Relaxed structures: Li2SiS3

Hydrostatic pressure was applied to Li2SiS3. The atoms and the lattice relaxed at each pressure.

Li2SiS3 (Cmc21), relaxed in r2SCAN+D3(BJ) (our DFT code):
{"group": "Cmc2_1", "cell": {"a": 11.522, "b": 6.696, "c": 5.935}, "sites": [["Li", "8b", 0.1655, 0.1541, 0.5104], ["S", "4a", 0, 0.3584, 0.6482], ["S", "8b", 0.1525, 0.1924, 0.1102], ["Si", "4a", 0, 0.3355, 0.0212]]}

Li2SiS3 (Cmc21), relaxed in WC (SIESTA):
{"group": "Cmc2_1", "cell": {"a": 11.69, "b": 6.814, "c": 5.891}, "sites": [["Li", "8b", 0.1647, 0.1533, 0.5175], ["S", "4a", 0, 0.3591, 0.6414], ["S", "8b", 0.1525, 0.1936, 0.1077], ["Si", "4a", 0, 0.3355, 0.0187]]}

Li2SiS3 (Cmc21), at 2 GPa, relaxed in r2SCAN (our DFT code):
{"group": "Cmc2_1", "cell": {"a": 11.44, "b": 6.646, "c": 5.9}, "sites": [["Li", "8b", 0.1655, 0.1541, 0.5107], ["S", "4a", 0, 0.3568, 0.6465], ["S", "8b", 0.1533, 0.1918, 0.1111], ["Si", "4a", 0, 0.3351, 0.0206]]}

Li2SiS3 (Cmc21), at 2 GPa, relaxed in PBEsol (our DFT code):
{"group": "Cmc2_1", "cell": {"a": 11.393, "b": 6.63, "c": 5.835}, "sites": [["Li", "8b", 0.1652, 0.1528, 0.5131], ["S", "4a", 0, 0.3546, 0.6419], ["S", "8b", 0.1545, 0.1918, 0.1114], ["Si", "4a", 0, 0.335, 0.0196]]}

Li2SiS3 (Cmc21), at 2 GPa, relaxed in LDA (GPAW):
{"group": "Cmc2_1", "cell": {"a": 11.27, "b": 6.557, "c": 5.799}, "sites": [["Li", "8b", 0.1652, 0.1527, 0.5125], ["S", "4a", 0, 0.3525, 0.6408], ["S", "8b", 0.1555, 0.1912, 0.1128], ["Si", "4a", 0, 0.3348, 0.0191]]}

Li2SiS3 (Cmc21), at 2 GPa, relaxed in r2SCAN+D3(BJ) (our DFT code):
{"group": "Cmc2_1", "cell": {"a": 11.351, "b": 6.59, "c": 5.863}, "sites": [["Li", "8b", 0.1655, 0.154, 0.5109], ["S", "4a", 0, 0.3549, 0.6448], ["S", "8b", 0.1541, 0.191, 0.112], ["Si", "4a", 0, 0.3346, 0.02]]}

Li2SiS3 (Cmc21), at 2 GPa, relaxed in HSE06 (our DFT code):
{"group": "Cmc2_1", "cell": {"a": 11.44, "b": 6.647, "c": 5.887}, "sites": [["Li", "8b", 0.1656, 0.1535, 0.5106], ["S", "4a", 0, 0.3569, 0.6467], ["S", "8b", 0.1532, 0.1921, 0.1109], ["Si", "4a", 0, 0.3355, 0.0209]]}

Li2SiS3 (Cmc21), at 2 GPa, relaxed in WC (SIESTA):
{"group": "Cmc2_1", "cell": {"a": 11.513, "b": 6.698, "c": 5.804}, "sites": [["Li", "8b", 0.1651, 0.1523, 0.5187], ["S", "4a", 0, 0.3549, 0.6366], ["S", "8b", 0.1543, 0.1927, 0.1098], ["Si", "4a", 0, 0.3349, 0.017]]}

Li2SiS3 (Cmc21), at 4 GPa, relaxed in r2SCAN (our DFT code):
{"group": "Cmc2_1", "cell": {"a": 11.29, "b": 6.553, "c": 5.837}, "sites": [["Li", "8b", 0.1655, 0.1539, 0.5111], ["S", "4a", 0, 0.3537, 0.6436], ["S", "8b", 0.1547, 0.1906, 0.1127], ["Si", "4a", 0, 0.3343, 0.0195]]}

Li2SiS3 (Cmc21), at 4 GPa, relaxed in PBEsol (our DFT code):
{"group": "Cmc2_1", "cell": {"a": 11.244, "b": 6.538, "c": 5.768}, "sites": [["Li", "8b", 0.1653, 0.1521, 0.5137], ["S", "4a", 0, 0.3513, 0.6385], ["S", "8b", 0.156, 0.1911, 0.1131], ["Si", "4a", 0, 0.3345, 0.0184]]}

Li2SiS3 (Cmc21), at 4 GPa, relaxed in LDA (GPAW):
{"group": "Cmc2_1", "cell": {"a": 11.131, "b": 6.477, "c": 5.737}, "sites": [["Li", "8b", 0.1652, 0.1516, 0.5131], ["S", "4a", 0, 0.3497, 0.6377], ["S", "8b", 0.1569, 0.1908, 0.1144], ["Si", "4a", 0, 0.3344, 0.0179]]}

Li2SiS3 (Cmc21), at 4 GPa, relaxed in r2SCAN+D3(BJ) (our DFT code):
{"group": "Cmc2_1", "cell": {"a": 11.21, "b": 6.502, "c": 5.802}, "sites": [["Li", "8b", 0.1656, 0.1538, 0.5113], ["S", "4a", 0, 0.3521, 0.642], ["S", "8b", 0.1555, 0.19, 0.1135], ["Si", "4a", 0, 0.3339, 0.019]]}

Li2SiS3 (Cmc21), at 4 GPa, relaxed in HSE06 (our DFT code):
{"group": "Cmc2_1", "cell": {"a": 11.291, "b": 6.554, "c": 5.821}, "sites": [["Li", "8b", 0.1656, 0.1534, 0.5112], ["S", "4a", 0, 0.3538, 0.6434], ["S", "8b", 0.1547, 0.1909, 0.1125], ["Si", "4a", 0, 0.3348, 0.0197]]}

Li2SiS3 (Cmc21), at 4 GPa, relaxed in WC (SIESTA):
{"group": "Cmc2_1", "cell": {"a": 11.373, "b": 6.604, "c": 5.729}, "sites": [["Li", "8b", 0.1654, 0.1513, 0.5199], ["S", "4a", 0, 0.3513, 0.6324], ["S", "8b", 0.1557, 0.1923, 0.1114], ["Si", "4a", 0, 0.3346, 0.0156]]}

Li2SiS3 (Cmc21), at 6 GPa, relaxed in r2SCAN (our DFT code) (doubtful: two programs disagree under PBEsol):
{"group": "Cmc2_1", "cell": {"a": 11.162, "b": 6.473, "c": 5.782}, "sites": [["Li", "8b", 0.1656, 0.1536, 0.5113], ["S", "4a", 0, 0.3511, 0.6411], ["S", "8b", 0.156, 0.1897, 0.1141], ["Si", "4a", 0, 0.3338, 0.0186]]}

Li2SiS3 (Cmc21), at 6 GPa, relaxed in PBEsol (our DFT code) (doubtful: two programs disagree under PBEsol):
{"group": "Cmc2_1", "cell": {"a": 11.118, "b": 6.459, "c": 5.71}, "sites": [["Li", "8b", 0.1653, 0.1512, 0.5142], ["S", "4a", 0, 0.3484, 0.6356], ["S", "8b", 0.1573, 0.1907, 0.1147], ["Si", "4a", 0, 0.3342, 0.0174]]}

Li2SiS3 (Cmc21), at 6 GPa, relaxed in LDA (GPAW):
{"group": "Cmc2_1", "cell": {"a": 11.013, "b": 6.407, "c": 5.684}, "sites": [["Li", "8b", 0.1651, 0.1505, 0.5134], ["S", "4a", 0, 0.347, 0.6351], ["S", "8b", 0.1581, 0.1907, 0.1158], ["Si", "4a", 0, 0.3342, 0.017]]}

Li2SiS3 (Cmc21), at 6 GPa, relaxed in r2SCAN+D3(BJ) (our DFT code):
{"group": "Cmc2_1", "cell": {"a": 11.089, "b": 6.427, "c": 5.75}, "sites": [["Li", "8b", 0.1656, 0.1534, 0.5114], ["S", "4a", 0, 0.3495, 0.6397], ["S", "8b", 0.1567, 0.1893, 0.1149], ["Si", "4a", 0, 0.3335, 0.0182]]}

Li2SiS3 (Cmc21), at 6 GPa, relaxed in HSE06 (our DFT code):
{"group": "Cmc2_1", "cell": {"a": 11.164, "b": 6.474, "c": 5.765}, "sites": [["Li", "8b", 0.1657, 0.1531, 0.5117], ["S", "4a", 0, 0.351, 0.6407], ["S", "8b", 0.1559, 0.1901, 0.1139], ["Si", "4a", 0, 0.3342, 0.0188]]}

Li2SiS3 (Cmc21), at 6 GPa, relaxed in WC (SIESTA):
{"group": "Cmc2_1", "cell": {"a": 11.259, "b": 6.52, "c": 5.667}, "sites": [["Li", "8b", 0.1657, 0.1502, 0.5206], ["S", "4a", 0, 0.3479, 0.629], ["S", "8b", 0.1568, 0.1924, 0.1131], ["Si", "4a", 0, 0.3345, 0.0144]]}

Li2SiS3 (Cmc21), at 8 GPa, relaxed in r2SCAN (our DFT code) (doubtful: two programs disagree under PBEsol):
{"group": "Cmc2_1", "cell": {"a": 11.051, "b": 6.404, "c": 5.734}, "sites": [["Li", "8b", 0.1656, 0.1532, 0.5115], ["S", "4a", 0, 0.3487, 0.639], ["S", "8b", 0.1571, 0.1891, 0.1154], ["Si", "4a", 0, 0.3334, 0.0179]]}

Li2SiS3 (Cmc21), at 8 GPa, relaxed in PBEsol (our DFT code) (doubtful: two programs disagree under PBEsol):
{"group": "Cmc2_1", "cell": {"a": 11.006, "b": 6.391, "c": 5.659}, "sites": [["Li", "8b", 0.1654, 0.1501, 0.5144], ["S", "4a", 0, 0.3457, 0.633], ["S", "8b", 0.1584, 0.1908, 0.1161], ["Si", "4a", 0, 0.3341, 0.0164]]}

Li2SiS3 (Cmc21), at 8 GPa, relaxed in LDA (GPAW):
{"group": "Cmc2_1", "cell": {"a": 10.904, "b": 6.347, "c": 5.638}, "sites": [["Li", "8b", 0.165, 0.1491, 0.5136], ["S", "4a", 0, 0.3446, 0.6329], ["S", "8b", 0.1593, 0.1909, 0.1172], ["Si", "4a", 0, 0.3343, 0.0162]]}

Li2SiS3 (Cmc21), at 8 GPa, relaxed in r2SCAN+D3(BJ) (our DFT code):
{"group": "Cmc2_1", "cell": {"a": 10.982, "b": 6.36, "c": 5.704}, "sites": [["Li", "8b", 0.1657, 0.1529, 0.5115], ["S", "4a", 0, 0.3472, 0.6377], ["S", "8b", 0.1578, 0.1888, 0.1162], ["Si", "4a", 0, 0.3332, 0.0175]]}

Li2SiS3 (Cmc21), at 8 GPa, relaxed in HSE06 (our DFT code):
{"group": "Cmc2_1", "cell": {"a": 11.054, "b": 6.404, "c": 5.715}, "sites": [["Li", "8b", 0.1658, 0.1526, 0.512], ["S", "4a", 0, 0.3485, 0.6383], ["S", "8b", 0.157, 0.1896, 0.1152], ["Si", "4a", 0, 0.3339, 0.0179]]}

Li2SiS3 (Cmc21), at 8 GPa, relaxed in WC (SIESTA):
{"group": "Cmc2_1", "cell": {"a": 11.166, "b": 6.445, "c": 5.61}, "sites": [["Li", "8b", 0.166, 0.1492, 0.4785], ["S", "4a", 0, 0.3446, 0.3744], ["S", "8b", 0.1577, 0.1927, 0.8856], ["Si", "4a", 0, 0.3346, 0.9869]]}
